Relaxed structures: FeAl6

In FeAl6, one Al atom in 24 (site 2 of 3) was replaced by Zn, Ga or Ge. All runs used one cell of 28 atoms, in which the atoms and the lattice relaxed.

Zn substituting for Al (site 2 of 3) in FeAl6 (Cmcm), 1 in 24, relaxed in r2SCAN:
28
Lattice="0 6.3798 0.0089 7.3871 0 0 -3.6935 -3.202 -8.6935" pbc="T T T"
Al -1.292 0.048 -8.683
Al 1.292 0.048 -8.683
Al -2.387 3.141 -8.679
Al 2.387 3.141 -8.679
Al 3.694 -0.968 -7.857
Zn 0 2.319 -7.805
Al -1.357 -1.853 -6.518
Al 1.357 -1.853 -6.518
Fe 0 0.205 -6.503
Al -2.346 1.327 -6.521
Al 2.346 1.327 -6.521
Fe 3.694 3.426 -6.51
Al 0 2.258 -5.256
Al 3.694 -0.943 -5.211
Al -1.301 0.018 -4.346
Al 1.301 0.018 -4.346
Al 2.39 3.156 -4.343
Al 4.997 3.156 -4.343
Al 0 4.116 -3.501
Al 3.694 0.908 -3.446
Fe 0 -0.257 -2.184
Fe 3.694 2.93 -2.158
Al 2.343 5.032 -2.205
Al 5.044 5.032 -2.205
Al 1.349 1.842 -2.129
Al 6.038 1.842 -2.129
Al 0 4.115 -0.873
Al 3.694 0.934 -0.812

Zn substituting for Al (site 2 of 3) in FeAl6 (Cmcm), 1 in 24, relaxed in PBEsol:
28
Lattice="0 6.3931 0.0103 7.3883 0 0 -3.6941 -3.2106 -8.7132" pbc="T T T"
Al -1.292 0.05 -8.701
Al 1.292 0.05 -8.701
Al -2.387 3.144 -8.696
Al 2.387 3.144 -8.696
Al 3.694 -0.968 -7.871
Zn 0 2.321 -7.824
Al -1.353 -1.856 -6.535
Al 1.353 -1.856 -6.535
Fe 0 0.211 -6.519
Al -2.347 1.335 -6.535
Al 2.347 1.335 -6.535
Fe 3.694 3.436 -6.523
Al 0 2.267 -5.273
Al 3.694 -0.942 -5.226
Al -1.301 0.018 -4.356
Al 1.301 0.018 -4.356
Al 2.391 3.161 -4.351
Al 4.998 3.161 -4.351
Al 3.694 0.904 -3.451
Al 0 4.119 -3.505
Fe 0 -0.263 -2.189
Fe 3.694 2.93 -2.16
Al 2.347 5.037 -2.206
Al 5.041 5.037 -2.206
Al 1.347 1.84 -2.134
Al 6.041 1.84 -2.134
Al 0 4.12 -0.875
Al 3.694 0.931 -0.812

Zn substituting for Al (site 2 of 3) in FeAl6 (Cmcm), 1 in 24, relaxed in HSE06:
28
Lattice="0 6.3875 0.0087 7.3812 0 0 -3.6906 -3.2056 -8.7115" pbc="T T T"
Al -1.289 0.035 -8.697
Al 1.289 0.035 -8.697
Al -2.392 3.16 -8.7
Al 2.392 3.16 -8.7
Al 3.691 -0.96 -7.859
Zn 0 2.32 -7.834
Al -1.353 -1.838 -6.527
Al 1.353 -1.838 -6.527
Fe 0 0.216 -6.511
Al -2.341 1.35 -6.538
Al 2.341 1.35 -6.538
Fe 3.691 3.451 -6.523
Al 0 2.263 -5.273
Al 3.691 -0.939 -5.23
Al -1.297 0.014 -4.354
Al 1.297 0.014 -4.354
Al 2.391 3.163 -4.351
Al 4.99 3.163 -4.351
Al 3.691 0.909 -3.456
Al 0 4.11 -3.49
Fe 0 -0.277 -2.19
Fe 3.691 2.915 -2.16
Al 2.341 5.02 -2.201
Al 5.04 5.02 -2.201
Al 1.347 1.827 -2.142
Al 6.034 1.827 -2.142
Al 0 4.124 -0.87
Al 3.691 0.928 -0.837

Ga substituting for Al (site 2 of 3) in FeAl6 (Cmcm), 1 in 24, relaxed in r2SCAN:
28
Lattice="0 6.3977 0.012 7.3776 0 0 -3.6888 -3.2151 -8.708" pbc="T T T"
Al -2.387 3.177 -8.691
Al 2.387 3.177 -8.691
Al 3.689 -0.964 -7.854
Ga 0 2.311 -7.804
Al -1.355 -1.849 -6.512
Al 1.355 -1.849 -6.512
Fe 0 0.238 -6.529
Al -2.357 1.313 -6.521
Al 2.357 1.313 -6.521
Fe 3.689 3.432 -6.52
Al 3.689 -0.957 -5.205
Al 0 2.248 -5.206
Al -1.302 0.005 -4.351
Al 1.302 0.005 -4.351
Al 2.385 3.174 -4.35
Al 4.993 3.174 -4.35
Al 3.689 0.929 -3.49
Al 0 4.132 -3.496
Fe 0 -0.264 -2.182
Al 1.342 1.849 -2.157
Al 6.036 1.849 -2.157
Fe 3.689 2.941 -2.172
Al 2.345 5.045 -2.2
Al 5.033 5.045 -2.2
Al 3.689 0.925 -0.863
Al 0 4.135 -0.853
Al 2.393 3.208 0.001
Al 4.985 3.208 0.001

Ga substituting for Al (site 2 of 3) in FeAl6 (Cmcm), 1 in 24, relaxed in PBEsol:
28
Lattice="0 6.4129 0.0104 7.3782 0 0 -3.6891 -3.2206 -8.7292" pbc="T T T"
Al -2.387 3.19 -8.714
Al 2.387 3.19 -8.714
Al 3.689 -0.959 -7.869
Ga 0 2.31 -7.833
Al -1.351 -1.852 -6.532
Al 1.351 -1.852 -6.532
Fe 0 0.242 -6.546
Al -2.356 1.326 -6.539
Al 2.356 1.326 -6.539
Fe 3.689 3.445 -6.538
Al 3.689 -0.952 -5.222
Al 0 2.259 -5.226
Al -1.303 0.003 -4.362
Al 1.303 0.003 -4.362
Al 2.385 3.186 -4.36
Al 4.993 3.186 -4.36
Al 3.689 0.929 -3.495
Al 0 4.138 -3.5
Fe 0 -0.267 -2.187
Al 1.34 1.849 -2.165
Al 6.038 1.849 -2.165
Fe 3.689 2.946 -2.178
Al 2.347 5.055 -2.199
Al 5.031 5.055 -2.199
Al 3.689 0.927 -0.863
Al 0 4.143 -0.856
Al 2.392 3.215 0.001
Al 4.986 3.215 0.001

Ga substituting for Al (site 2 of 3) in FeAl6 (Cmcm), 1 in 24, relaxed in HSE06:
28
Lattice="0 6.401 0.0111 7.3656 0 0 -3.6828 -3.2155 -8.7353" pbc="T T T"
Al -2.389 -3.206 -8.73
Al 2.389 -3.206 -8.73
Al 3.683 -0.952 -7.865
Ga 0 2.31 -7.844
Al -1.349 -1.833 -6.532
Al 1.349 -1.833 -6.532
Fe 0 0.257 -6.547
Al -2.35 1.34 -6.544
Al 2.35 1.34 -6.544
Fe 3.683 3.46 -6.541
Al 3.683 -0.948 -5.229
Al 0 2.255 -5.234
Al -1.296 0.003 -4.364
Al 1.296 0.003 -4.364
Al 2.384 3.181 -4.363
Al 4.981 3.181 -4.363
Al 3.683 0.925 -3.497
Al 0 4.127 -3.495
Fe 0 -0.289 -2.186
Al 1.339 1.83 -2.17
Al 6.027 1.83 -2.17
Fe 3.683 2.919 -2.18
Al 2.341 5.026 -2.198
Al 5.025 5.026 -2.198
Al 3.683 0.923 -0.878
Al 0 4.134 -0.858
Al 2.392 3.196 0.003
Al 4.974 3.196 0.003

Ge substituting for Al (site 2 of 3) in FeAl6 (Cmcm), 1 in 24, relaxed in r2SCAN:
28
Lattice="0 6.4047 -0.0026 7.3575 0 0 -3.6787 -3.1987 -8.73" pbc="T T T"
Al -2.366 -3.187 -8.722
Al 2.366 -3.187 -8.722
Al 3.679 -0.941 -7.875
Ge 0 2.33 -7.805
Fe 3.679 3.455 -6.563
Al -1.352 -1.836 -6.521
Al 1.352 -1.836 -6.521
Fe 0 0.259 -6.549
Al -2.358 1.318 -6.537
Al 2.358 1.318 -6.537
Al 3.679 -0.941 -5.226
Al 0 2.242 -5.183
Al -1.301 -0.005 -4.362
Al 1.301 -0.005 -4.362
Al 2.377 3.207 -4.378
Al 4.98 3.207 -4.378
Al 3.679 0.965 -3.535
Al 0 4.132 -3.501
Fe 0 -0.275 -2.18
Al 1.337 1.854 -2.188
Al 6.02 1.854 -2.188
Fe 3.679 2.973 -2.207
Al 2.344 5.069 -2.216
Al 5.013 5.069 -2.216
Al 3.679 0.935 -0.911
Al 0 4.143 -0.844
Al 2.389 3.182 -0.013
Al 4.968 3.182 -0.013

Ge substituting for Al (site 2 of 3) in FeAl6 (Cmcm), 1 in 24, relaxed in PBEsol:
28
Lattice="0 6.4264 -0.0064 7.3572 0 0 -3.6786 -3.2044 -8.7451" pbc="T T T"
Al -2.365 -3.19 -8.739
Al 2.365 -3.19 -8.739
Al 3.679 -0.933 -7.886
Ge 0 2.323 -7.836
Fe 0 0.257 -6.558
Fe 3.679 3.475 -6.581
Al -1.346 -1.844 -6.539
Al 1.346 -1.844 -6.539
Al -2.355 1.337 -6.549
Al 2.355 1.337 -6.549
Al 3.679 -0.937 -5.239
Al 0 2.252 -5.201
Al -1.301 -0.008 -4.37
Al 1.301 -0.008 -4.37
Al 2.377 3.226 -4.388
Al 4.98 3.226 -4.388
Al 3.679 0.97 -3.54
Al 0 4.143 -3.504
Fe 0 -0.275 -2.181
Al 1.336 1.858 -2.197
Al 6.021 1.858 -2.197
Fe 3.679 2.984 -2.214
Al 2.347 5.086 -2.214
Al 5.01 5.086 -2.214
Al 3.679 0.944 -0.908
Al 0 4.158 -0.847
Al 2.389 3.195 -0.015
Al 4.968 3.195 -0.015

Ge substituting for Al (site 2 of 3) in FeAl6 (Cmcm), 1 in 24, relaxed in HSE06:
28
Lattice="0 6.4035 -0.0067 7.3368 0 0 -3.6684 -3.1926 -8.7669" pbc="T T T"
Al -2.36 -3.169 -8.759
Al 2.36 -3.169 -8.759
Al 3.668 -0.918 -7.894
Ge 0 2.32 -7.856
Al -1.343 -1.826 -6.551
Al 1.343 -1.826 -6.551
Fe 0 0.271 -6.57
Al -2.347 1.348 -6.563
Al 2.347 1.348 -6.563
Fe 3.668 3.489 -6.601
Al 3.668 -0.924 -5.259
Al 0 2.245 -5.219
Al -1.294 -0.011 -4.379
Al 1.294 -0.011 -4.379
Al 2.373 3.221 -4.399
Al 4.963 3.221 -4.399
Al 3.668 0.97 -3.55
Al 0 4.12 -3.506
Fe 0 -0.302 -2.182
Al 1.333 1.837 -2.206
Al 6.004 1.837 -2.206
Fe 3.668 2.958 -2.226
Al 2.339 5.053 -2.217
Al 4.998 5.053 -2.217
Al 3.668 0.939 -0.93
Al 0 4.133 -0.856
Al 2.387 3.17 -0.013
Al 4.949 3.17 -0.013
